NaLi3TiS4 (P-43m)

NaLi3TiS4 was derived from NaAg3ZrTe4 (P-43m) by replacing Te by S, then replacing Zr by Ti, then replacing Ag by Li.

How was it computed?
Structure relaxed by r2SCAN in our DFT code. Also run on that structure: G0W0@HSE06 (VASP). Relaxed separately: PBEsol (our DFT code).

Computing times, on virtual CPUs of a shared Intel Xeon server
Method | k-points | One run
r2SCAN (our DFT code) | 5×5×5 | 32 s on 1 CPU
PBEsol (our DFT code) | 5×5×5 | 28 s on 1 CPU
LAK (VASP) | 5×5×5 | not given
TASK (VASP) | 5×5×5 | not given
M08-SO (VASP) | 3×3×3 | not given
HSE06 (our DFT code) | 3×3×3 | 60 s on 1 CPU
G0W0@HSE06 (VASP) | 2×2×2 | not given
evGW0@PBEsol (VASP) | 2×2×2 | not given
PBEsol+DMFT (w2dynamics) | 6×6×6 | not given
One run is the wall time to compute the 9-atom cell from scratch, at fixed geometry with those k-points, plus any analysis of its bands, orbitals and charges, which differs between methods. DMFT's k-points and times are for primitive cells, which can have fewer atoms, and one run covers its bands and all the iterations of its loop.

The G0W0@HSE06 gap is rough, as its basis and k-mesh aren't fully converged. The formation energy's elemental references include the S8 molecule.

What does the calculation predict?
Band gap (eV): r2SCAN gives 2.97, G0W0@HSE06 gives 5.13, PBEsol gives 2.63
Formation energy (eV/atom): r2SCAN gives −1.523, PBEsol gives −1.328
Volume per atom (Å³): r2SCAN gives 22.88, PBEsol gives 22.45
Mean static permittivity: r2SCAN gives 6.1, PBEsol gives 6.3
Bulk modulus (GPa): PBEsol gives 24
Harmonic-mean hole mass (m_e): r2SCAN gives 1.81, PBEsol gives 1.77

In r2SCAN the gap is indirect; the valence edge is mainly S p; the conduction edge is mainly Ti d. The self-consistent evGW0@PBEsol in the program VASP gives a band gap of 5.45 eV. Dynamical mean-field theory (PBEsol+DMFT in w2dynamics; U = 3.7 eV and J = 0.57 eV on Ti d; a static U of 3 eV on S p) describes the paramagnet at 600 K. Such results depend on U and J, and a gap is typically 0.6 eV off. The paramagnet is an insulator, whose states are 1% Ti d just below the gap and 75% just above. It has a gap of about 2.8 eV and no large unscreened d moment.

What is known of its stability?
At 0 K, r2SCAN finds no imaginary vibration at the zone centre.

Where are the atoms?
data_NaLi3TiS4
_symmetry_space_group_name_H-M 'P-43m'
_symmetry_Int_Tables_number 215
_cell_length_a 5.905
_cell_length_b 5.905
_cell_length_c 5.905
_cell_angle_alpha 90
_cell_angle_beta 90
_cell_angle_gamma 90
loop_
_atom_site_label
_atom_site_fract_x
_atom_site_fract_y
_atom_site_fract_z
Na1 0 0 0
Ti1 0.5 0.5 0.5
Li1 0 0.5 0.5
S1 0.28 0.28 0.28

Na has 4 S at 2.86 Å.